Relaxed structures: CuO

In CuO, one O atom in 16 was replaced by H, N or As. All runs used one cell of 32 atoms, in which the atoms and the lattice relaxed.

H substituting for O in CuO (P42/mmc), 1 in 16, relaxed in PBEsol (VASP):
{"group": "I-42m", "cell": {"a": 8.147, "c": 10.176}, "sites": [["Cu", "8i", 0.1166, 0.1166, 0.3832], ["Cu", "8i", 0.127, 0.127, 0.8742], ["Cu", "16j", 0.1223, 0.372, 0.6251], ["H", "2b", 0, 0, 0.5], ["O", "2a", 0, 0, 0], ["O", "4c", 0, 0.5, 0], ["O", "4d", 0, 0.5, 0.25], ["O", "4e", 0, 0, 0.2514], ["O", "8i", 0.247, 0.247, 0.748], ["O", "8i", 0.2472, 0.2472, 0.4992]]}

As substituting for O in CuO (P42/mmc), 1 in 16, relaxed in PBEsol (VASP):
{"group": "I-42m", "cell": {"a": 8.33, "c": 10.297}, "sites": [["As", "2b", 0, 0, 0.5], ["Cu", "8i", 0.1215, 0.1215, 0.8731], ["Cu", "8i", 0.1416, 0.1416, 0.354], ["Cu", "16j", 0.1187, 0.3712, 0.6203], ["O", "2a", 0, 0, 0], ["O", "4c", 0, 0.5, 0], ["O", "4d", 0, 0.5, 0.25], ["O", "4e", 0, 0, 0.253], ["O", "8i", 0.2324, 0.2324, 0.7356], ["O", "8i", 0.2457, 0.2457, 0.9927]]}
